Relaxed structures from a DFT study of Zn on Ga's site in Ga2O3 (C2/m)

They can include metastable forms and reference structures, such as a clean host or a free molecule. Learned potentials proposed many of the starting structures, and made any amorphous part.

A periodic cell (Ga63O96Zn, atomic moments summing to 0.9 μB), relaxed in r2SCAN:
160
Lattice="0 -12.1589 0 10.8679 0 5.6456 -2.7772 -6.0795 11.2817" pbc="T T T"
O -0.325 -10.601 1.327
O -0.328 -1.557 1.331
O -0.294 -7.593 1.376
O -0.294 -4.562 1.377
Zn 0.736 -12.159 1.668
Ga 0.707 -9.117 1.658
Ga 0.706 -6.077 1.66
Ga 0.707 -3.037 1.657
O 3.577 -10.637 2.201
O 3.569 -7.6 2.204
O 3.569 -4.56 2.204
O 3.577 -1.521 2.199
O 1.178 -9.123 3.433
O 1.183 -6.08 3.434
O 1.179 -3.038 3.432
O 1.223 -12.161 3.487
Ga 4.034 -10.645 3.974
Ga 4.041 -7.603 3.977
Ga 4.041 -4.562 3.977
Ga 4.034 -1.52 3.973
O 5.035 -12.161 4.27
O 5.034 -9.124 4.267
O 5.038 -6.082 4.266
O 5.035 -3.04 4.266
Ga 0.824 -13.677 4.597
Ga 6.94 -12.158 4.594
Ga 0.823 -10.645 4.598
Ga 6.94 -9.116 4.594
Ga 0.821 -7.601 4.589
Ga 6.947 -6.079 4.598
Ga 0.822 -4.559 4.589
Ga 6.941 -3.042 4.594
O 2.713 -13.684 5.297
O 8.819 -12.159 5.292
O 2.713 -10.635 5.298
O 8.821 -9.112 5.285
O 2.707 -7.601 5.286
O 8.834 -6.08 5.293
O 2.707 -4.56 5.287
O 8.822 -3.047 5.286
O 0.645 -12.16 6.013
O 6.77 -10.636 5.995
O 0.65 -9.12 5.991
O 6.776 -7.597 5.995
O 0.653 -6.079 5.985
O 6.777 -4.561 5.995
O 0.65 -3.04 5.992
O 6.769 -1.521 5.994
Ga 2.535 -12.16 6.691
Ga 8.648 -10.63 6.691
Ga 2.537 -9.118 6.688
Ga 8.665 -7.599 6.692
Ga 2.538 -6.08 6.683
Ga 8.666 -4.56 6.692
Ga 2.538 -3.041 6.688
Ga 8.645 -1.528 6.692
O -1.678 -13.678 7.013
O 4.443 -12.156 7.023
O -1.678 -10.634 7.013
O 4.446 -9.113 7.02
O -1.684 -7.598 7.02
O 4.447 -6.077 7.017
O -1.684 -4.555 7.019
O 4.446 -3.04 7.02
Ga -0.678 -15.197 7.306
Ga 5.439 -13.676 7.307
Ga -0.686 -12.156 7.314
Ga 5.439 -10.634 7.307
Ga -0.679 -9.114 7.306
Ga 5.447 -7.594 7.307
Ga -0.683 -6.076 7.287
Ga 5.447 -4.558 7.307
O 8.296 -12.158 7.847
O 2.18 -7.599 7.844
O 2.18 -4.561 7.844
O 2.178 -13.681 7.851
O 2.178 -10.638 7.85
O 8.283 -9.112 7.854
O 8.303 -6.08 7.851
O 8.282 -3.049 7.853
O -0.214 -15.206 9.081
O 5.924 -13.679 9.078
O -0.21 -12.16 9.084
O 5.924 -10.64 9.078
O -0.215 -9.112 9.081
O 5.924 -7.599 9.081
O -0.205 -6.079 9.05
O 5.923 -4.561 9.081
Ga 2.657 -13.682 9.623
Ga 8.786 -12.163 9.616
Ga 2.656 -10.643 9.623
Ga 8.778 -9.121 9.621
Ga 2.667 -7.605 9.616
Ga 8.781 -6.083 9.623
Ga 2.668 -4.56 9.615
Ga 8.778 -3.046 9.62
O 3.663 -15.197 9.904
O 9.783 -13.684 9.889
O 3.656 -12.161 9.908
O 9.782 -10.641 9.889
O 3.662 -9.127 9.905
O 9.778 -7.603 9.912
O 3.662 -6.082 9.901
O 9.779 -4.562 9.912
Ga 5.567 -15.199 10.239
Ga -0.566 -13.684 10.241
Ga 5.567 -12.16 10.237
Ga -0.567 -10.636 10.24
Ga 5.567 -9.121 10.239
Ga 5.565 -6.081 10.24
Ga -0.548 -16.733 10.25
Ga -0.548 -7.585 10.251
O 1.346 -16.7 10.92
O 7.452 -15.198 10.936
O 1.323 -13.677 10.93
O 7.456 -12.16 10.932
O 1.322 -10.641 10.93
O 7.452 -9.122 10.936
O 1.346 -7.618 10.924
O 7.451 -6.08 10.938
O -0.733 -15.198 11.636
O 5.398 -13.677 11.637
O -0.736 -12.159 11.634
O 5.398 -10.641 11.637
O -0.731 -9.119 11.635
O 5.394 -7.6 11.641
O -0.689 -6.079 11.579
O 5.394 -4.56 11.641
Ga 1.154 -15.2 12.327
Ga 7.281 -13.68 12.332
Ga 1.15 -12.159 12.328
Ga 7.281 -10.639 12.333
Ga 1.156 -9.119 12.328
Ga 7.277 -7.6 12.335
Ga 1.143 -6.077 12.312
Ga 7.277 -4.56 12.334
O 3.064 -15.189 12.656
O 3.061 -12.156 12.657
O 3.066 -9.122 12.658
O 3.058 -6.077 12.653
Ga 4.05 -16.715 12.943
Ga 4.062 -13.673 12.945
Ga 4.062 -10.639 12.945
Ga 4.051 -7.595 12.944
O 6.922 -15.201 13.496
O 6.924 -12.16 13.491
O 6.923 -9.119 13.496
O 6.929 -6.08 13.504
O 4.526 -16.716 14.718
O 4.531 -13.676 14.719
O 4.532 -10.641 14.719
O 4.527 -7.599 14.718
Ga 7.387 -15.198 15.272
Ga 7.393 -12.163 15.268
Ga 7.388 -9.127 15.272
Ga 7.387 -6.082 15.285
O 8.389 -16.719 15.575
O 8.392 -13.682 15.552
O 8.391 -10.642 15.552
O 8.388 -7.603 15.576

A periodic cell (Ga31O48Zn, net moment 1 μB), relaxed in HSE06:
80
Lattice="7.5168 1.5199 -5.6385 -6.1282 7.5993 -0.0024 4.7396 7.5993 5.6432" pbc="T T T"
O 3.425 6.089 -5.283
Ga 5.286 3.055 -4.603
Ga 5.318 6.088 -4.599
O 7.193 3.088 -4.316
O 1.061 7.562 -4.313
Ga 8.225 4.573 -3.983
Ga 2.093 6.076 -3.982
Zn 2.129 9.125 -3.98
O 4.972 1.526 -3.449
O 4.949 4.571 -3.439
O 4.976 7.605 -3.444
O 2.544 3.038 -2.203
O 2.545 6.088 -2.206
O 8.667 7.607 -2.207
O 2.545 12.158 -2.209
O 2.583 9.124 -2.145
Ga 5.421 4.567 -1.669
Ga -0.695 6.079 -1.677
Ga 5.42 7.604 -1.668
Ga -0.689 9.127 -1.678
Ga 5.421 10.643 -1.667
O 0.295 4.562 -1.381
O 6.41 6.084 -1.377
O 0.297 7.602 -1.41
O 6.407 9.123 -1.373
O 0.297 10.651 -1.409
O 6.408 12.164 -1.372
Ga 8.318 6.084 -1.055
Ga 8.317 9.127 -1.051
Ga 2.219 1.51 -1.041
Ga 2.202 4.561 -1.049
Ga 2.198 7.601 -1.035
Ga 2.197 10.646 -1.035
O 4.088 4.569 -0.364
O -2.015 6.065 -0.371
O 4.092 7.6 -0.353
O -2.01 9.148 -0.375
O 10.205 9.125 -0.361
O 4.091 10.648 -0.355
O 4.076 13.677 -0.373
O -4.029 7.607 0.289
O 8.151 7.606 0.35
O 2.044 3.044 0.359
O 2.034 6.082 0.361
O 2.03 9.122 0.381
O 8.149 10.647 0.361
O 2.032 12.165 0.356
Ga 3.924 6.087 1.048
Ga -2.21 7.607 1.028
Ga -2.194 10.645 1.038
Ga 3.925 12.161 1.042
Ga 3.896 15.196 1.036
Ga 3.918 9.123 1.052
O -0.289 4.567 1.371
O 5.831 6.083 1.375
O -0.296 7.606 1.357
O 5.825 9.126 1.378
O -0.286 10.654 1.363
O 5.833 12.16 1.379
Ga 6.814 7.606 1.65
Ga 0.69 6.089 1.657
Ga 0.683 9.126 1.667
Ga 6.818 10.641 1.669
Ga 0.7 12.171 1.665
O 3.582 4.567 2.202
O 3.587 7.604 2.218
O -2.536 9.129 2.195
O 3.575 10.644 2.208
O 3.562 13.676 2.198
O 1.144 9.128 3.439
O 1.145 12.172 3.441
O 1.166 15.206 3.407
Ga 4.039 7.606 3.995
Ga 4.036 10.648 3.981
Ga -2.094 12.163 3.974
O 5.024 9.129 4.299
O -1.108 13.682 4.299
Ga 0.8 10.651 4.593
Ga 0.826 13.702 4.601
O 2.69 10.65 5.272

A periodic cell (Ga31O48Zn, charge -1), relaxed in HSE06:
80
Lattice="7.5168 1.5199 -5.6385 -6.1282 7.5993 -0.0024 4.7396 7.5993 5.6432" pbc="T T T"
O 3.421 6.084 -5.277
Ga 5.325 3.046 -4.589
Ga 5.315 6.081 -4.598
O 7.173 3.095 -4.295
O 1.043 7.542 -4.293
Ga 8.198 4.54 -3.983
Ga 2.07 6.099 -3.976
Zn 2.1 9.118 -3.973
O 4.939 1.52 -3.442
O 4.932 4.575 -3.433
O 4.979 7.601 -3.441
O 2.55 3.037 -2.196
O 2.55 6.08 -2.198
O 8.666 7.601 -2.209
O 2.55 12.155 -2.209
O 2.595 9.118 -2.122
Ga 5.426 4.561 -1.671
Ga -0.694 6.076 -1.679
Ga 5.417 7.601 -1.664
Ga -0.682 9.122 -1.686
Ga 5.419 10.637 -1.661
O 0.298 4.559 -1.377
O 6.415 6.081 -1.381
O 0.289 7.596 -1.377
O 6.412 9.118 -1.372
O 0.291 10.647 -1.376
O 6.41 12.158 -1.368
Ga 8.328 6.072 -1.056
Ga 2.208 7.616 -1.051
Ga 2.209 10.622 -1.055
Ga 2.218 1.501 -1.038
Ga 2.206 4.561 -1.042
Ga 8.328 9.12 -1.043
O 4.096 4.567 -0.359
O -2.013 6.057 -0.369
O -2.006 9.148 -0.372
O 10.206 9.12 -0.369
O 4.077 13.662 -0.378
O 4.106 7.588 -0.337
O 4.104 10.649 -0.339
O -4.028 7.604 0.28
O 8.169 7.595 0.348
O 2.042 3.046 0.364
O 2.038 6.083 0.366
O 2.037 9.116 0.408
O 8.165 10.643 0.366
O 2.035 12.151 0.355
Ga -2.221 7.603 1.027
Ga -2.198 10.642 1.036
Ga 3.933 12.155 1.044
Ga 3.931 6.086 1.054
Ga 3.924 9.119 1.061
Ga 3.936 15.192 1.05
O -0.292 4.563 1.373
O 5.846 6.079 1.366
O -0.303 7.601 1.372
O 5.842 9.122 1.372
O -0.289 10.65 1.381
O 5.841 12.151 1.389
Ga 6.833 7.601 1.649
Ga 0.688 6.081 1.655
Ga 0.682 9.12 1.672
Ga 6.833 10.639 1.674
Ga 0.709 12.164 1.665
O 3.59 4.564 2.204
O 3.592 7.599 2.222
O -2.531 9.126 2.199
O 3.581 10.64 2.216
O 3.546 13.658 2.202
O 1.139 9.125 3.445
O 1.147 12.166 3.442
O 1.182 15.199 3.403
Ga 4.052 7.601 4.003
Ga 4.044 10.639 3.99
Ga -2.087 12.163 3.98
O 5.042 9.123 4.25
O -1.09 13.678 4.247
Ga 0.804 10.65 4.604
Ga 0.822 13.702 4.605
O 2.689 10.653 5.268

A periodic cell (Ga31O48Zn, net moment 1 μB), relaxed in HSE06:
80
Lattice="7.5168 1.5199 -5.6385 -6.1282 7.5993 -0.0024 4.7396 7.5993 5.6432" pbc="T T T"
O 3.444 6.084 -5.284
Ga 5.324 3.051 -4.594
Ga 5.341 6.079 -4.604
O 1.095 7.544 -4.362
O 7.176 3.09 -4.294
Ga 8.203 4.541 -3.984
Ga 2.171 6.014 -3.963
Zn 2.182 9.184 -3.956
O 4.971 1.502 -3.456
O 4.981 7.598 -3.45
O 4.924 4.576 -3.438
O 2.555 3.034 -2.202
O 2.558 6.087 -2.196
O 8.655 7.605 -2.206
O 2.554 12.16 -2.208
O 2.605 9.118 -2.118
Ga 5.417 4.558 -1.672
Ga -0.677 6.076 -1.68
Ga 5.409 7.601 -1.67
Ga -0.68 9.127 -1.687
Ga 5.41 10.641 -1.664
O 0.326 7.601 -1.479
O 0.307 4.558 -1.382
O 6.398 6.079 -1.371
O 6.4 9.121 -1.386
O 0.293 10.649 -1.384
O 6.408 12.16 -1.363
Ga 8.305 6.069 -1.068
Ga 8.304 9.127 -1.055
Ga 2.206 10.633 -1.051
Ga 2.218 1.506 -1.042
Ga 2.206 4.551 -1.034
Ga 2.221 7.621 -1.028
O 4.09 4.564 -0.356
O -1.997 6.061 -0.381
O -2.002 9.138 -0.382
O 10.19 9.104 -0.36
O 4.066 13.685 -0.364
O 4.107 7.588 -0.329
O 4.098 10.659 -0.339
O -4.013 7.6 0.278
O 8.11 7.596 0.341
O 2.046 3.043 0.364
O 2.036 6.086 0.358
O 2.039 9.114 0.402
O 8.163 10.639 0.363
O 2.031 12.164 0.359
Ga 3.922 6.082 1.049
Ga -2.202 7.603 1.027
Ga -2.197 10.641 1.039
Ga 3.932 12.154 1.037
Ga 3.82 15.199 1.009
Ga 3.915 9.123 1.069
O -0.287 7.598 1.33
O -0.283 4.561 1.373
O 5.818 6.068 1.409
O 5.824 9.127 1.369
O -0.292 10.645 1.376
O 5.851 12.155 1.383
Ga 0.694 6.08 1.656
Ga 6.787 7.599 1.652
Ga 0.681 9.12 1.667
Ga 6.831 10.626 1.67
Ga 0.7 12.158 1.66
O 3.591 4.57 2.217
O 3.601 7.589 2.237
O -2.532 9.123 2.193
O 3.577 10.652 2.216
O 3.599 13.685 2.186
O 1.144 9.121 3.437
O 1.123 12.176 3.443
O 1.153 15.191 3.404
Ga 4.036 7.61 4.014
Ga 4.05 10.641 3.988
Ga -2.101 12.152 3.987
O 5.039 9.121 4.257
O -1.139 13.675 4.454
Ga 0.808 10.642 4.591
Ga 0.845 13.703 4.604
O 2.691 10.652 5.263

A periodic cell (Ga31O48Zn, charge +1, net moment 2 μB), relaxed in HSE06:
80
Lattice="7.5168 1.5199 -5.6385 -6.1282 7.5993 -0.0024 4.7396 7.5993 5.6432" pbc="T T T"
O 3.447 6.079 -5.282
Ga 5.203 3.043 -4.634
Ga 5.342 6.08 -4.605
O 7.237 3.087 -4.397
O 1.106 7.555 -4.398
Ga 2.163 6.006 -3.977
Zn 2.274 9.12 -3.944
O 5.026 1.52 -3.466
O 4.983 4.547 -3.451
O 4.986 7.594 -3.451
O 2.523 3.021 -2.206
O 2.559 6.083 -2.211
O 8.653 7.602 -2.207
O 2.551 12.149 -2.209
O 2.597 9.119 -2.115
Ga 5.426 4.553 -1.667
Ga -0.672 6.074 -1.678
Ga 5.403 7.595 -1.666
Ga -0.661 9.121 -1.684
Ga 5.404 10.646 -1.666
O 0.332 7.595 -1.468
O 0.326 10.647 -1.465
O 0.307 4.552 -1.375
O 6.4 6.077 -1.376
O 6.38 9.121 -1.373
O 6.396 12.169 -1.372
Ga 8.297 6.074 -1.06
Ga 8.275 9.121 -1.071
Ga 2.251 1.502 -1.037
Ga 2.213 4.555 -1.049
Ga 2.222 7.61 -1.028
Ga 2.216 10.626 -1.025
O 4.093 4.558 -0.366
O -1.995 6.051 -0.379
O -1.985 9.144 -0.388
O 10.16 9.121 -0.355
O 4.05 13.691 -0.367
O 4.099 7.588 -0.327
O 4.096 10.659 -0.333
O -3.986 7.603 0.276
O 8.106 7.602 0.349
O 2.073 3.041 0.358
O 2.041 6.081 0.359
O 2.038 9.116 0.401
O 8.106 10.638 0.361
O 2.031 12.162 0.357
Ga -2.179 7.601 1.03
Ga -2.17 10.641 1.038
Ga 3.919 12.16 1.047
Ga 3.812 15.197 1.006
Ga 3.918 6.08 1.053
Ga 3.903 9.119 1.065
O -0.28 7.609 1.338
O -0.276 10.651 1.347
O -0.269 4.565 1.365
O 5.811 6.064 1.404
O 5.792 9.113 1.412
O 5.831 12.16 1.378
Ga 6.773 7.592 1.65
Ga 0.786 3.111 1.663
Ga 0.698 6.099 1.654
Ga 0.687 9.129 1.671
Ga 6.778 10.622 1.672
Ga 0.702 12.165 1.661
O 3.582 4.565 2.214
O -2.529 9.124 2.188
O 3.588 10.642 2.234
O 3.597 13.696 2.191
O 3.607 7.594 2.256
O 1.129 9.126 3.443
O 1.125 12.181 3.442
O 1.128 15.201 3.405
Ga 4.012 7.602 4.033
Ga 4.029 10.649 4.005
Ga -2.116 12.161 3.99
O 4.987 9.122 4.479
O -1.146 13.679 4.474
Ga 0.784 10.654 4.577
Ga 0.853 13.701 4.604
O 2.671 10.629 5.277

A periodic cell (Ga31O48Zn, charge -1), relaxed in DD-RSH-CAM:
80
Lattice="7.5168 1.5199 -5.6385 -6.1282 7.5993 -0.0024 4.7396 7.5993 5.6432" pbc="T T T"
O 3.428 6.084 -5.268
Ga 5.333 3.046 -4.595
Ga 5.321 6.082 -4.605
O 7.177 3.103 -4.305
O 1.048 7.534 -4.302
Ga 8.193 4.545 -3.986
Ga 2.065 6.094 -3.979
Zn 2.095 9.118 -3.977
O 4.981 1.52 -3.445
O 4.972 4.577 -3.436
O 5.017 7.602 -3.445
O 2.51 3.036 -2.193
O 2.509 6.079 -2.192
O 8.626 7.601 -2.204
O 2.508 12.156 -2.204
O 2.55 9.118 -2.109
Ga 5.431 4.562 -1.667
Ga -0.689 6.075 -1.675
Ga 5.424 7.601 -1.662
Ga -0.677 9.123 -1.682
Ga 5.425 10.639 -1.658
O 0.29 4.558 -1.369
O 6.408 6.081 -1.373
O 0.28 7.595 -1.369
O 6.405 9.119 -1.365
O 0.282 10.648 -1.368
O 6.404 12.16 -1.36
Ga 2.21 1.501 -1.033
Ga 2.198 4.559 -1.036
Ga 8.32 6.072 -1.048
Ga 2.199 7.614 -1.041
Ga 8.321 9.119 -1.036
Ga 2.2 10.624 -1.045
O 4.088 4.566 -0.37
O -2.02 6.056 -0.38
O 10.199 9.12 -0.381
O -2.013 9.15 -0.383
O 4.07 13.662 -0.389
O 4.099 7.586 -0.349
O 4.096 10.649 -0.35
O -4.011 7.604 0.282
O 2.05 3.045 0.375
O 2.046 6.08 0.377
O 8.178 7.595 0.358
O 2.044 9.116 0.423
O 8.173 10.643 0.376
O 2.042 12.152 0.368
Ga 3.939 6.085 1.046
Ga -2.211 7.604 1.02
Ga -2.19 10.642 1.03
Ga 3.94 12.154 1.037
Ga 3.945 15.192 1.044
Ga 3.932 9.118 1.054
O -0.286 4.565 1.365
O 5.852 6.079 1.357
O -0.294 7.6 1.365
O 5.849 9.121 1.363
O -0.282 10.649 1.373
O 5.847 12.149 1.38
Ga 6.828 7.601 1.645
Ga 0.684 6.081 1.653
Ga 0.677 9.12 1.671
Ga 6.829 10.638 1.67
Ga 0.702 12.164 1.663
O 3.63 4.564 2.201
O 3.633 7.598 2.216
O -2.492 9.127 2.196
O 3.622 10.639 2.211
O 3.585 13.657 2.199
O 1.107 12.167 3.445
O 1.142 15.2 3.404
O 1.099 9.125 3.451
Ga 4.056 7.602 4.004
Ga 4.049 10.639 3.992
Ga -2.081 12.164 3.983
O 5.035 9.123 4.258
O -1.097 13.68 4.256
Ga 0.797 10.652 4.611
Ga 0.815 13.703 4.61
O 2.682 10.653 5.257

A periodic cell (Ga31O48Zn, net moment 1 μB), relaxed in DD-RSH-CAM:
80
Lattice="7.5168 1.5199 -5.6385 -6.1282 7.5993 -0.0024 4.7396 7.5993 5.6432" pbc="T T T"
O 3.451 6.08 -5.273
Ga 5.332 3.05 -4.598
Ga 5.346 6.082 -4.612
O 7.18 3.107 -4.308
O 1.107 7.529 -4.341
Ga 8.193 4.558 -3.988
Ga 2.189 5.982 -3.956
Zn 2.202 9.221 -3.954
O 5.02 1.496 -3.461
O 5.015 7.601 -3.455
O 4.958 4.577 -3.443
O 2.515 3.031 -2.2
O 2.519 6.081 -2.189
O 8.614 7.605 -2.202
O 2.511 12.159 -2.208
O 2.554 9.12 -2.101
Ga 5.422 4.559 -1.671
Ga -0.669 6.075 -1.676
Ga 5.414 7.603 -1.669
Ga -0.671 9.123 -1.682
Ga 5.415 10.646 -1.662
O 0.302 4.554 -1.372
O 6.392 6.08 -1.37
O 0.314 7.598 -1.438
O 6.391 9.125 -1.373
O 0.285 10.65 -1.374
O 6.403 12.163 -1.352
Ga 8.297 6.066 -1.068
Ga 8.296 9.13 -1.056
Ga 2.216 1.5 -1.041
Ga 2.2 4.545 -1.023
Ga 2.213 7.62 -1.018
Ga 2.199 10.636 -1.041
O 4.082 4.561 -0.369
O -2.007 6.055 -0.398
O -2.008 9.142 -0.394
O 10.18 9.095 -0.369
O 4.056 13.692 -0.375
O 4.098 7.589 -0.341
O 4.09 10.665 -0.347
O -3.995 7.602 0.276
O 8.114 7.596 0.35
O 2.051 3.041 0.376
O 2.042 6.086 0.372
O 2.047 9.115 0.421
O 8.171 10.635 0.375
O 2.039 12.167 0.372
Ga 3.926 6.08 1.042
Ga -2.194 7.603 1.016
Ga -2.193 10.642 1.033
Ga 3.939 12.156 1.032
Ga 3.803 15.196 1
Ga 3.917 9.123 1.067
O -0.284 7.605 1.331
O -0.28 4.573 1.359
O 5.825 6.063 1.376
O 5.825 9.121 1.356
O -0.289 10.645 1.365
O 5.864 12.145 1.373
Ga 6.771 7.593 1.646
Ga 0.687 6.089 1.655
Ga 0.675 9.124 1.667
Ga 6.825 10.613 1.667
Ga 0.692 12.156 1.657
O 3.629 4.57 2.215
O 3.64 7.586 2.232
O -2.499 9.123 2.189
O 3.62 10.654 2.213
O 3.645 13.689 2.183
O 1.101 9.125 3.442
O 1.086 12.178 3.444
O 1.117 15.19 3.396
Ga 4.045 7.601 4.016
Ga 4.057 10.635 3.991
Ga -2.089 12.162 3.991
O 5.034 9.115 4.268
O -1.136 13.676 4.444
Ga 0.805 10.645 4.592
Ga 0.836 13.707 4.605
O 2.684 10.651 5.252

A periodic cell (Ga31O48Zn, charge +1, net moment 2 μB), relaxed in DD-RSH-CAM:
80
Lattice="7.5168 1.5199 -5.6385 -6.1282 7.5993 -0.0024 4.7396 7.5993 5.6432" pbc="T T T"
O 3.451 6.075 -5.272
Ga 5.195 3.041 -4.643
Ga 5.348 6.077 -4.616
O 7.243 3.103 -4.343
O 1.114 7.543 -4.347
Ga 2.178 5.977 -3.967
Zn 2.318 9.121 -3.931
O 5.067 1.522 -3.471
O 5.016 4.545 -3.457
O 5.015 7.594 -3.459
O 2.489 3.023 -2.205
O 2.522 6.082 -2.199
O 8.613 7.604 -2.203
O 2.514 12.153 -2.196
O 2.55 9.121 -2.093
Ga 5.428 4.554 -1.666
Ga -0.671 6.072 -1.679
Ga 5.408 7.597 -1.668
Ga -0.657 9.12 -1.682
Ga 5.41 10.649 -1.668
O 0.299 4.551 -1.368
O 6.396 6.077 -1.375
O 0.317 7.592 -1.435
O 6.377 9.122 -1.372
O 0.313 10.649 -1.432
O 6.391 12.171 -1.365
Ga 8.271 9.12 -1.065
Ga 2.232 1.498 -1.047
Ga 2.203 4.552 -1.042
Ga 8.293 6.078 -1.047
Ga 2.21 7.611 -1.009
Ga 2.206 10.628 -1.006
O 4.082 4.556 -0.378
O -2.007 6.044 -0.393
O -2 9.145 -0.402
O 10.166 9.122 -0.365
O 4.052 13.702 -0.377
O 4.09 7.587 -0.343
O 4.09 10.665 -0.347
O -3.973 7.601 0.271
O 2.073 3.04 0.369
O 2.043 6.08 0.371
O 8.108 7.605 0.361
O 2.041 9.118 0.423
O 8.108 10.635 0.374
O 2.035 12.167 0.371
Ga 3.922 6.08 1.047
Ga -2.169 7.6 1.014
Ga -2.166 10.639 1.029
Ga 3.925 12.163 1.038
Ga 3.807 15.202 0.997
Ga 3.906 9.119 1.059
O -0.277 7.614 1.336
O -0.275 10.651 1.346
O -0.262 4.575 1.358
O 5.817 6.061 1.376
O 5.796 9.108 1.382
O 5.838 12.152 1.369
Ga 6.76 7.588 1.646
Ga 0.801 3.142 1.675
Ga 0.692 6.109 1.655
Ga 0.679 9.133 1.674
Ga 6.766 10.611 1.67
Ga 0.692 12.165 1.66
O 3.608 4.561 2.205
O 3.635 7.594 2.243
O -2.504 9.12 2.18
O 3.625 10.645 2.224
O 3.637 13.701 2.183
O 1.09 9.125 3.45
O 1.093 12.174 3.443
O 1.104 15.198 3.399
Ga 4.034 7.601 4.025
Ga 4.043 10.638 4.001
Ga -2.101 12.171 3.984
O 4.995 9.119 4.441
O -1.138 13.68 4.437
Ga 0.779 10.653 4.581
Ga 0.837 13.701 4.594
O 2.671 10.62 5.267
